Relaxed structures: Ba3BiAs4

A uniaxial stress strained Ba3BiAs4 along [001]. Positive strain is tensile. Indices refer to the conventional cell of the ordered crystal (Immm). The atoms and the rest of the lattice relaxed, so that the only stress is the imposed one.

Ba3BiAs4 (Immm), relaxed in PBEsol (GPAW):
{"group": "Immm", "cell": {"a": 4.781, "b": 6.476, "c": 16.898}, "sites": [["As", "8l", 0, 0.3102, 0.3725], ["Ba", "2a", 0, 0, 0], ["Ba", "4j", 0, 0.5, 0.189], ["Bi", "2c", 0, 0, 0.5]]}

Ba3BiAs4 (Immm), relaxed in rVV10 (our DFT code):
{"group": "Immm", "cell": {"a": 4.835, "b": 6.615, "c": 17.253}, "sites": [["As", "8l", 0, 0.3107, 0.3713], ["Ba", "2a", 0, 0, 0], ["Ba", "4j", 0, 0.5, 0.1891], ["Bi", "2c", 0, 0, 0.5]]}

Ba3BiAs4 (Immm), relaxed in HSE06 (our DFT code):
{"group": "Immm", "cell": {"a": 4.879, "b": 6.425, "c": 17.198}, "sites": [["As", "8l", 0, 0.3098, 0.3727], ["Ba", "2a", 0, 0, 0], ["Ba", "4j", 0, 0.5, 0.1905], ["Bi", "2c", 0, 0, 0.5]]}

Ba3BiAs4 (Immm), relaxed in HISS (our DFT code):
{"group": "Immm", "cell": {"a": 4.885, "b": 6.383, "c": 17.206}, "sites": [["As", "8l", 0, 0.3106, 0.3726], ["Ba", "2a", 0, 0, 0], ["Ba", "4j", 0, 0.5, 0.1906], ["Bi", "2c", 0, 0, 0.5]]}

Ba3BiAs4 (Immm), relaxed in optB88-vdW (CP2K):
{"group": "Immm", "cell": {"a": 4.864, "b": 6.621, "c": 17.329}, "sites": [["As", "8l", 0, 0.3097, 0.3718], ["Ba", "2a", 0, 0, 0], ["Ba", "4j", 0, 0.5, 0.1898], ["Bi", "2c", 0, 0, 0.5]]}

Ba3BiAs4 (Immm), +0.75% uniaxial strain along [001], relaxed in r2SCAN (our DFT code):
{"group": "Immm", "cell": {"a": 4.867, "b": 6.465, "c": 17.284}, "sites": [["As", "8l", 0, 0.3108, 0.3724], ["Ba", "2a", 0, 0, 0], ["Ba", "4j", 0, 0.5, 0.1899], ["Bi", "2c", 0, 0, 0.5]]}

Ba3BiAs4 (Immm), +0.75% uniaxial strain along [001], relaxed in PBEsol (GPAW):
{"group": "Immm", "cell": {"a": 4.775, "b": 6.455, "c": 17.025}, "sites": [["As", "8l", 0, 0.3096, 0.3727], ["Ba", "2a", 0, 0, 0], ["Ba", "4j", 0, 0.5, 0.1898], ["Bi", "2c", 0, 0, 0.5]]}

Ba3BiAs4 (Immm), +0.75% uniaxial strain along [001], relaxed in rVV10 (our DFT code):
{"group": "Immm", "cell": {"a": 4.828, "b": 6.595, "c": 17.382}, "sites": [["As", "8l", 0, 0.3101, 0.3715], ["Ba", "2a", 0, 0, 0], ["Ba", "4j", 0, 0.5, 0.1897], ["Bi", "2c", 0, 0, 0.5]]}

Ba3BiAs4 (Immm), +0.75% uniaxial strain along [001], relaxed in HSE06 (our DFT code):
{"group": "Immm", "cell": {"a": 4.872, "b": 6.406, "c": 17.323}, "sites": [["As", "8l", 0, 0.3093, 0.3728], ["Ba", "2a", 0, 0, 0], ["Ba", "4j", 0, 0.5, 0.191], ["Bi", "2c", 0, 0, 0.5]]}

Ba3BiAs4 (Immm), +0.75% uniaxial strain along [001], relaxed in HISS (our DFT code):
{"group": "Immm", "cell": {"a": 4.878, "b": 6.363, "c": 17.338}, "sites": [["As", "8l", 0, 0.31, 0.3727], ["Ba", "2a", 0, 0, 0], ["Ba", "4j", 0, 0.5, 0.1911], ["Bi", "2c", 0, 0, 0.5]]}

Ba3BiAs4 (Immm), +0.75% uniaxial strain along [001], relaxed in optB88-vdW (CP2K):
{"group": "Immm", "cell": {"a": 4.857, "b": 6.6, "c": 17.461}, "sites": [["As", "8l", 0, 0.3092, 0.3719], ["Ba", "2a", 0, 0, 0], ["Ba", "4j", 0, 0.5, 0.1905], ["Bi", "2c", 0, 0, 0.5]]}

Ba3BiAs4 (Immm), +1.5% uniaxial strain along [001], relaxed in r2SCAN (our DFT code):
{"group": "Immm", "cell": {"a": 4.862, "b": 6.444, "c": 17.413}, "sites": [["As", "8l", 0, 0.3102, 0.3725], ["Ba", "2a", 0, 0, 0], ["Ba", "4j", 0, 0.5, 0.1905], ["Bi", "2c", 0, 0, 0.5]]}

Ba3BiAs4 (Immm), +1.5% uniaxial strain along [001], relaxed in PBEsol (GPAW):
{"group": "Immm", "cell": {"a": 4.768, "b": 6.435, "c": 17.152}, "sites": [["As", "8l", 0, 0.309, 0.3729], ["Ba", "2a", 0, 0, 0], ["Ba", "4j", 0, 0.5, 0.1904], ["Bi", "2c", 0, 0, 0.5]]}

Ba3BiAs4 (Immm), +1.5% uniaxial strain along [001], relaxed in rVV10 (our DFT code):
{"group": "Immm", "cell": {"a": 4.821, "b": 6.574, "c": 17.511}, "sites": [["As", "8l", 0, 0.3095, 0.3717], ["Ba", "2a", 0, 0, 0], ["Ba", "4j", 0, 0.5, 0.1904], ["Bi", "2c", 0, 0, 0.5]]}

Ba3BiAs4 (Immm), +1.5% uniaxial strain along [001], relaxed in HSE06 (our DFT code):
{"group": "Immm", "cell": {"a": 4.866, "b": 6.386, "c": 17.452}, "sites": [["As", "8l", 0, 0.3087, 0.3729], ["Ba", "2a", 0, 0, 0], ["Ba", "4j", 0, 0.5, 0.1914], ["Bi", "2c", 0, 0, 0.5]]}

Ba3BiAs4 (Immm), +1.5% uniaxial strain along [001], relaxed in HISS (our DFT code):
{"group": "Immm", "cell": {"a": 4.872, "b": 6.344, "c": 17.467}, "sites": [["As", "8l", 0, 0.3095, 0.3728], ["Ba", "2a", 0, 0, 0], ["Ba", "4j", 0, 0.5, 0.1916], ["Bi", "2c", 0, 0, 0.5]]}

Ba3BiAs4 (Immm), +1.5% uniaxial strain along [001], relaxed in optB88-vdW (CP2K):
{"group": "Immm", "cell": {"a": 4.851, "b": 6.579, "c": 17.591}, "sites": [["As", "8l", 0, 0.3086, 0.3721], ["Ba", "2a", 0, 0, 0], ["Ba", "4j", 0, 0.5, 0.191], ["Bi", "2c", 0, 0, 0.5]]}

Ba3BiAs4 (Immm), +2.25% uniaxial strain along [001], relaxed in r2SCAN (our DFT code):
{"group": "Immm", "cell": {"a": 4.857, "b": 6.422, "c": 17.542}, "sites": [["As", "8l", 0, 0.3097, 0.3726], ["Ba", "2a", 0, 0, 0], ["Ba", "4j", 0, 0.5, 0.1909], ["Bi", "2c", 0, 0, 0.5]]}

Ba3BiAs4 (Immm), +2.25% uniaxial strain along [001], relaxed in PBEsol (GPAW):
{"group": "Immm", "cell": {"a": 4.762, "b": 6.414, "c": 17.279}, "sites": [["As", "8l", 0, 0.3084, 0.3731], ["Ba", "2a", 0, 0, 0], ["Ba", "4j", 0, 0.5, 0.1911], ["Bi", "2c", 0, 0, 0.5]]}

Ba3BiAs4 (Immm), +2.25% uniaxial strain along [001], relaxed in rVV10 (our DFT code):
{"group": "Immm", "cell": {"a": 4.815, "b": 6.554, "c": 17.641}, "sites": [["As", "8l", 0, 0.309, 0.3719], ["Ba", "2a", 0, 0, 0], ["Ba", "4j", 0, 0.5, 0.191], ["Bi", "2c", 0, 0, 0.5]]}

Ba3BiAs4 (Immm), +2.25% uniaxial strain along [001], relaxed in HSE06 (our DFT code):
{"group": "Immm", "cell": {"a": 4.861, "b": 6.365, "c": 17.581}, "sites": [["As", "8l", 0, 0.3082, 0.373], ["Ba", "2a", 0, 0, 0], ["Ba", "4j", 0, 0.5, 0.1918], ["Bi", "2c", 0, 0, 0.5]]}

Ba3BiAs4 (Immm), +2.25% uniaxial strain along [001], relaxed in HISS (our DFT code):
{"group": "Immm", "cell": {"a": 4.866, "b": 6.324, "c": 17.596}, "sites": [["As", "8l", 0, 0.3089, 0.3729], ["Ba", "2a", 0, 0, 0], ["Ba", "4j", 0, 0.5, 0.192], ["Bi", "2c", 0, 0, 0.5]]}

Ba3BiAs4 (Immm), +2.25% uniaxial strain along [001], relaxed in optB88-vdW (CP2K):
{"group": "Immm", "cell": {"a": 4.846, "b": 6.559, "c": 17.721}, "sites": [["As", "8l", 0, 0.3081, 0.3723], ["Ba", "2a", 0, 0, 0], ["Ba", "4j", 0, 0.5, 0.1916], ["Bi", "2c", 0, 0, 0.5]]}

Ba3BiAs4 (Immm), +2.25% uniaxial strain along [001], other dimensions held, relaxed in r2SCAN (our DFT code):
{"group": "Immm", "cell": {"a": 4.873, "b": 6.486, "c": 17.542}, "sites": [["As", "8l", 0, 0.3107, 0.3728], ["Ba", "2a", 0, 0, 0], ["Ba", "4j", 0, 0.5, 0.1905], ["Bi", "2c", 0, 0, 0.5]]}

Ba3BiAs4 (Immm), +2.25% uniaxial strain along [001], other dimensions held, relaxed in PBEsol (GPAW):
{"group": "Immm", "cell": {"a": 4.782, "b": 6.476, "c": 17.279}, "sites": [["As", "8l", 0, 0.3095, 0.3732], ["Ba", "2a", 0, 0, 0], ["Ba", "4j", 0, 0.5, 0.1904], ["Bi", "2c", 0, 0, 0.5]]}

Ba3BiAs4 (Immm), +2.25% uniaxial strain along [001], other dimensions held, relaxed in rVV10 (our DFT code):
{"group": "Immm", "cell": {"a": 4.835, "b": 6.615, "c": 17.641}, "sites": [["As", "8l", 0, 0.31, 0.3719], ["Ba", "2a", 0, 0, 0], ["Ba", "4j", 0, 0.5, 0.1904], ["Bi", "2c", 0, 0, 0.5]]}

Ba3BiAs4 (Immm), +2.25% uniaxial strain along [001], other dimensions held, relaxed in HSE06 (our DFT code):
{"group": "Immm", "cell": {"a": 4.879, "b": 6.425, "c": 17.581}, "sites": [["As", "8l", 0, 0.3092, 0.3733], ["Ba", "2a", 0, 0, 0], ["Ba", "4j", 0, 0.5, 0.1914], ["Bi", "2c", 0, 0, 0.5]]}

Ba3BiAs4 (Immm), +2.25% uniaxial strain along [001], other dimensions held, relaxed in HISS (our DFT code):
{"group": "Immm", "cell": {"a": 4.885, "b": 6.383, "c": 17.596}, "sites": [["As", "8l", 0, 0.3099, 0.3731], ["Ba", "2a", 0, 0, 0], ["Ba", "4j", 0, 0.5, 0.1916], ["Bi", "2c", 0, 0, 0.5]]}

Ba3BiAs4 (Immm), +2.25% uniaxial strain along [001], other dimensions held, relaxed in optB88-vdW (CP2K):
{"group": "Immm", "cell": {"a": 4.864, "b": 6.62, "c": 17.721}, "sites": [["As", "8l", 0, 0.309, 0.3724], ["Ba", "2a", 0, 0, 0], ["Ba", "4j", 0, 0.5, 0.1911], ["Bi", "2c", 0, 0, 0.5]]}
